Relaxed structures: In2PAs

One point defect at a time was put into In2PAs: P vacancy; In vacancy (next to 1 As and 3 P). The perfect cell has 28 atoms. Its lattice was held, and the atoms relaxed.

A neutral P vacancy in In2PAs (R3m), 28-atom cell, spin-polarized, relaxed in PBE (VASP):
{"group": "R3", "cell": {"a": 11.36, "c": 21.053}, "sites": [["As", "3a", 0, 0, 0.6635], ["As", "9b", 0.0453, 0.2231, 0.3231], ["As", "9b", 0.1447, 0.7124, 0.6646], ["In", "3a", 0, 0, 0.2497], ["In", "3a", 0, 0, 0.79], ["In", "9b", 0.0451, 0.2329, 0.452], ["In", "9b", 0.0456, 0.2412, 0.9517], ["In", "9b", 0.142, 0.715, 0.793], ["In", "9b", 0.1431, 0.7164, 0.2867], ["P", "9b", 0.0431, 0.2384, 0.828], ["P", "9b", 0.1431, 0.7124, 0.163]]}
